Relaxed structures: YCu4In

In YCu4In, every Cu atom was replaced by Mg, Ag or Au. Each began in the structure of YCu4In, and the atoms and the lattice relaxed within its symmetry.

YCu4In (F-43m), relaxed in LDA (VASP):
{"group": "F-43m", "cell": {"a": 7.05}, "sites": [["Cu", "16e", 0.1246, 0.1246, 0.3754], ["In", "4d", 0.25, 0.25, 0.75], ["Y", "4a", 0, 0, 0]]}

YAg4In (F-43m), held on the lattice of YCu4In, relaxed in LDA (VASP):
{"group": "F-43m", "cell": {"a": 7.051}, "sites": [["Ag", "16e", 0.1248, 0.1248, 0.3752], ["In", "4d", 0.25, 0.25, 0.75], ["Y", "4a", 0, 0, 0]]}
